Crystal record: Zn3Se2O (Cmc21)

Zn3Se2O was built from ZnO (P63mc) by replacing 66.7% of the O by Se in an ordered pattern.

The geometry is from r2SCAN (our DFT code, 500 eV cutoff) under symmetry constraints. Single-point runs followed with the hybrid HSE06 (VASP).

Computing times, on virtual CPUs of a shared AMD EPYC server
Method | k-points | One run
r2SCAN (our DFT code) | 5×5×5 | 2.3 min on 1 CPU
mBJ (VASP) | 5×5×5 | not given
DD-RSH-CAM (our DFT code) | 3×3×3 | 62 s on 2 CPUs
HSE06 (VASP) | 3×3×3 | not given
One run is the wall time to compute the 12-atom cell from scratch, at fixed geometry with those k-points, plus any analysis of its bands, orbitals and charges, which differs between methods. One run of DD-RSH-CAM (our DFT code) leaves out the run for its permittivity. Semilocal runs correct the energies, forces and stresses of HSE06 (VASP) for a coarse k-mesh, and a single run's time leaves them out.

For the thermal conductivity, force constants were fitted to randomly displaced supercells, with k-meshes of their own, for the phonons' Boltzmann equation with three-phonon, four-phonon and isotope scattering. The crystal is perfect, ordered and at its 0 K volume, and conduction and scattering by electrons are left out. With r2SCAN or PBEsol, half of about 90 measured crystals came within a fifth and nine in ten within a factor of 2, not counting the softest and most anharmonic, for which no value is given. A random alloy can conduct several times less than an ordered one, and tens of times less if its masses differ widely. A learned potential lacks long-range dipole forces, and is typically 10 to 25% from DFT. The HSE06 k-mesh is coarse, which can put its gap about 0.05 eV off.

data_Zn3Se2O
_symmetry_space_group_name_H-M 'Cmc21'
_symmetry_Int_Tables_number 36
_cell_length_a 11.345
_cell_length_b 6.374
_cell_length_c 6.078
_cell_angle_alpha 90
_cell_angle_beta 90
_cell_angle_gamma 90
loop_
_atom_site_label
_atom_site_fract_x
_atom_site_fract_y
_atom_site_fract_z
Se1 0.3405 0.1819 0.1233
O1 0 0.1535 0.1189
Zn1 0.143 0.3099 0.0253
Zn2 0 0.1177 0.4468

At 0 K, r2SCAN finds no imaginary vibration at the zone centre. Its r2SCAN energy of mixing from ZnO and ZnSe in the P63mc structure is +67 meV/atom.

Method | Band gap (eV) | Formation energy (eV/atom) | Volume per atom (Å³) | Mean lattice thermal conductivity at 300 K (W/(m K))
r2SCAN | 1.55 | −1.039 | 18.31 | 8.7
HSE06 | 2.14 | n/a | n/a | n/a

In r2SCAN the gap is indirect; the valence edge is mainly Se p; the conduction edge is mainly Zn s and Se s. LDA in the program GPAW disagrees on the band gap, giving 0.83 eV. Local-orbital PBEsol in the program CP2K disagrees on the band gap, giving 0.84 eV.